Relaxed structures: In2Al3As5

In In2Al3As5, one Al atom in 9 (site 1 of 2) was replaced by Ga, Sn or Pb. All runs used one cell of 30 atoms, in which the atoms and the lattice relaxed.

Ga substituting for Al (site 1 of 2) in In2Al3As5 (C2), 1 in 9, relaxed in PBE:
30
Lattice="-0.0006 -6.5728 6.6015 0.0001 6.6004 6.6014 -8.8615 6.5861 0.0004" pbc="T T T"
As -6.794 5.854 1.857
In -8.27 7.931 2.617
As -3.643 3.3 3.3
In -2.365 -1.33 3.989
In -5.313 5.255 3.988
As -6.793 0.737 4.74
As -0.889 0.746 4.749
As -3.838 7.334 4.744
Ga -8.27 2.656 5.329
Al -2.363 2.657 5.327
Al -5.315 9.242 5.326
As -3.936 -1.985 6.049
As -6.881 4.608 6.049
As -0.981 4.6 6.051
Al -5.327 0.014 6.603
Al -8.281 6.6 6.604
Al -2.371 6.599 6.6
As -0.984 -4.576 7.165
As -3.937 2.013 7.152
As -6.887 8.599 7.153
Al -2.364 -2.627 7.875
Al -5.316 3.956 7.878
Al -8.266 10.544 7.876
As -0.888 -0.72 8.458
As -3.842 5.869 8.456
In -2.363 1.361 9.212
In -5.316 7.948 9.213
As -6.598 3.311 9.903
As -0.698 3.318 9.897
In -8.273 5.263 10.59

Sn substituting for Al (site 1 of 2) in In2Al3As5 (C2), 1 in 9, relaxed in PBE:
30
Lattice="-0.0032 -6.625 6.6601 0.0007 6.6574 6.6646 -8.9361 6.6386 0.0039" pbc="T T T"
As -6.836 5.902 1.872
In -8.322 7.958 2.696
As -3.685 3.332 3.354
In -2.408 -1.295 4.038
In -5.324 5.332 4.015
As -6.753 0.603 4.722
As -0.891 0.756 4.827
As -3.854 7.422 4.788
Sn -8.342 2.678 5.386
Al -2.382 2.681 5.382
Al -5.36 9.321 5.378
As -3.955 -2.025 6.113
As -0.993 4.648 6.078
As -6.839 4.794 6.165
Al -5.344 -0.02 6.667
Al -2.424 6.621 6.664
Al -8.358 6.707 6.708
As -3.99 2.023 7.19
As -6.947 8.708 7.225
As -1.098 -4.673 7.381
Al -8.329 10.671 7.902
Al -2.415 -2.643 7.982
Al -5.339 3.98 7.987
As -0.911 -0.726 8.53
As -3.876 5.908 8.54
In -2.42 1.362 9.262
In -5.331 8.023 9.255
As -0.8 3.403 9.851
As -6.654 3.312 9.992
In -8.362 5.258 10.655

Pb substituting for Al (site 1 of 2) in In2Al3As5 (C2), 1 in 9, spin-polarized, relaxed in PBE:
30
Lattice="0.0023 -6.6397 6.6736 -0.0016 6.6693 6.6753 -8.9466 6.6572 0.0004" pbc="T T T"
As -6.843 5.919 1.871
In -8.342 7.959 2.712
As -3.713 3.351 3.374
In -2.41 -1.289 4.041
In -5.335 5.367 4.03
As -6.705 0.534 4.703
As -3.845 7.449 4.786
As -0.893 0.756 4.854
Pb -8.35 2.682 5.397
Al -2.388 2.69 5.388
Al -5.364 9.341 5.383
As -3.935 -2.042 6.129
As -0.991 4.666 6.058
As -6.805 4.878 6.206
Al -5.333 -0.041 6.67
Al -2.433 6.626 6.676
Al -8.36 6.743 6.732
As -4.005 2.024 7.192
As -6.954 8.749 7.24
As -1.146 -4.713 7.475
Al -8.35 10.714 7.889
Al -2.419 -2.656 8.02
Al -5.342 3.989 8.007
As -0.909 -0.728 8.547
As -3.88 5.914 8.552
In -2.424 1.37 9.258
In -5.331 8.034 9.259
As -0.843 3.437 9.798
As -6.661 3.296 10.005
In -8.355 5.257 10.649
